Tetragonal Zr2Fe4SnC from first principles

This crystal was derived from Ti2Fe4SnC (P4/mmm; itself made from TiFe2Sn by substitution) by replacing Ti by Zr.

Method
Structure relaxed by PBEsol in the program Quantum ESPRESSO. Also run on that structure: rSCAN (GPAW) and all-electron PBE (Elk). Relaxed separately: the machine-learned potential PET-OMat-S.

Computing times, on virtual CPUs of a shared server
Method | k-points | One run
PBEsol (Quantum ESPRESSO) | 9×9×6 | 3 min on 8 CPUs
rSCAN (GPAW) | 9×9×6 | not given
PET-OMat-S | n/a | under 1 s on 1 CPU
One run is the wall time to compute the 8-atom cell from scratch, at fixed geometry with those k-points, plus any analysis of its bands, orbitals and charges, which differs between methods.

A machine-learned potential finds that this structure, once disturbed, distorts and gains at least 465 meV per atom. The density of states is a broadened average over interpolated bands, and can be 20% or more from the value at the Fermi level itself. The orbitals' densities at the program's own Fermi level add up to more than the PBEsol density of states. Two such values in three are over 10% too low, and some by half. The properties listed below are for a state with no moment on Fe. The formation energy's elemental references include diamond-cubic C.

Structure
The crystal is tetragonal, P4/mmm (No. 123), with a = 4.160 Å, c = 5.952 Å. Its sites are C 1b (0, 0, 1/2); Zr 1a (0, 0, 0), 1d (1/2, 1/2, 1/2); Fe 4i (0, 1/2, 0.270); Sn 1c (1/2, 1/2, 0).

Stability
At 0 K, PBEsol in the program VASP finds it unstable, with imaginary vibration at the zone centre (down to 319i cm⁻¹). In PBEsol it is unstable against its elements.

Properties
Property | Method and value
Formation energy (eV/atom) | PBEsol gives 0.386, PET-OMat-S gives 0.393
Volume per atom (Å³) | PBEsol gives 12.88, PET-OMat-S gives 13.38
Density of states at E_F (states/eV per atom) | PBEsol gives 0.33, rSCAN gives 0.09, PBE gives 0.26
Highest phonon at Γ (cm⁻¹) | PET-OMat-S gives 287

It has no band gap in PBEsol, and the states at the Fermi level are mainly Fe d. In VASP, PBEsol gives a formation energy of 0.323 eV/atom.